Relaxed structures: ScCu2O4

In ScCu2O4, a fraction x of the Sc atoms was replaced by Lu. Every composition used one cell of 14 atoms with 2 of these sites, and the atoms and the lattice relaxed.

LuScCu4O8 (I-4), spin-polarized, relaxed in PBEsol:
{"group": "I-4", "cell": {"a": 5.481, "c": 9.388}, "sites": [["Cu", "8g", 0.0031, 0.2524, 0.1248], ["Lu", "2d", 0, 0.5, 0.75], ["O", "8g", 0.1427, 0.8021, 0.3047], ["O", "8g", 0.1597, 0.3001, 0.9481], ["Sc", "2b", 0, 0, 0.5]]}

LuScCu4O8 (I-4), spin-polarized, relaxed in HSE06:
{"group": "I-4", "cell": {"a": 5.522, "c": 9.396}, "sites": [["Cu", "8g", 0.0031, 0.2526, 0.1248], ["Lu", "2d", 0, 0.5, 0.75], ["O", "8g", 0.1418, 0.7996, 0.3047], ["O", "8g", 0.1595, 0.2978, 0.9483], ["Sc", "2b", 0, 0, 0.5]]}

LuScCu4O8 (I-4), spin-polarized, relaxed in HISS:
{"group": "I-4", "cell": {"a": 5.502, "c": 9.363}, "sites": [["Cu", "8g", 0.003, 0.2526, 0.1248], ["Lu", "2d", 0, 0.5, 0.75], ["O", "8g", 0.1411, 0.7985, 0.3045], ["O", "8g", 0.1586, 0.2968, 0.9485], ["Sc", "2b", 0, 0, 0.5]]}

LuCu2O4 (I41/a), spin-polarized, relaxed in HSE06:
{"group": "I4_1/a", "origin": 2, "cell": {"a": 5.597, "c": 9.468}, "sites": [["Cu", "8d", 0, 0, 0.5], ["Lu", "4a", 0, 0.25, 0.125], ["O", "16f", 0.1479, 0.0437, 0.3223]]}

LuCu2O4 (I41/a), spin-polarized, relaxed in HISS:
{"group": "I4_1/a", "origin": 2, "cell": {"a": 5.576, "c": 9.433}, "sites": [["Cu", "8d", 0, 0, 0.5], ["Lu", "4a", 0, 0.25, 0.125], ["O", "16f", 0.1472, 0.0427, 0.3225]]}
